Relaxed structures: MgCu2O3

In MgCu2O3, a fraction x of the Cu atoms was replaced by Co. Every composition used one cell of 12 atoms with 4 of these sites, and the atoms and the lattice relaxed.

MgCu2O3 (Pmmn), relaxed in r2SCAN:
{"group": "Pmmn", "origin": 2, "cell": {"a": 4.021, "b": 9.35, "c": 3.179}, "sites": [["Cu", "4e", 0.25, 0.5868, 0.839], ["Mg", "2a", 0.25, 0.25, 0.6173], ["O", "2b", 0.25, 0.75, 0.4858], ["O", "4e", 0.25, 0.0965, 0.1131]]}

Mg2CoCu3O6 (Pm), spin-polarized, relaxed in PBEsol (doubtful):
{"group": "Pm", "cell": {"a": 3.106, "b": 4.026, "c": 9.3, "beta": 93.65}, "sites": [["Co", "1a", 0.8078, 0, 0.329], ["Cu", "1a", 0.8117, 0, 0.6614], ["Cu", "1b", 0.1675, 0.5, 0.8379], ["Cu", "1b", 0.1891, 0.5, 0.1688], ["Mg", "1a", 0.6451, 0, 0.0002], ["Mg", "1b", 0.3585, 0.5, 0.4999], ["O", "1a", 0.1164, 0, 0.8509], ["O", "1a", 0.1753, 0, 0.1699], ["O", "1a", 0.4456, 0, 0.4834], ["O", "1b", 0.5413, 0.5, 0.008], ["O", "1b", 0.861, 0.5, 0.3415], ["O", "1b", 0.8807, 0.5, 0.6491]]}

MgCoCuO3 (Pmn21), spin-polarized, relaxed in PBEsol (doubtful):
{"group": "Pmn2_1", "cell": {"a": 4.045, "b": 3.015, "c": 9.164}, "sites": [["Co", "2a", 0, 0.2019, 0.6688], ["Cu", "2a", 0, 0.2361, 0.332], ["Mg", "2a", 0, 0.3193, 0.9989], ["O", "2a", 0, 0.6092, 0.5111], ["O", "2a", 0, 0.7995, 0.8341], ["O", "2a", 0, 0.8368, 0.155]]}

Mg2Co3CuO6 (Pm), spin-polarized, not the ground state, relaxed in PBEsol:
{"group": "Pm", "cell": {"a": 2.96, "b": 4.115, "c": 9.094, "beta": 93.68}, "sites": [["Co", "1a", 0.7579, 0, 0.6648], ["Co", "1a", 0.7801, 0, 0.3229], ["Co", "1b", 0.2135, 0.5, 0.1767], ["Cu", "1b", 0.2441, 0.5, 0.8345], ["Mg", "1a", 0.7315, 0, 0.9965], ["Mg", "1b", 0.2788, 0.5, 0.5021], ["O", "1a", 0.2256, 0, 0.8331], ["O", "1a", 0.247, 0, 0.162], ["O", "1a", 0.293, 0, 0.4957], ["O", "1b", 0.6694, 0.5, 0.0154], ["O", "1b", 0.7493, 0.5, 0.3397], ["O", "1b", 0.8098, 0.5, 0.6566]]}

MgCo2O3 (Immm), spin-polarized, not the ground state, relaxed in PBEsol:
{"group": "Immm", "cell": {"a": 2.904, "b": 4.208, "c": 9.014}, "sites": [["Co", "4j", 0, 0.5, 0.1732], ["Mg", "2b", 0, 0.5, 0.5], ["O", "2c", 0, 0, 0.5], ["O", "4i", 0, 0, 0.1617]]}
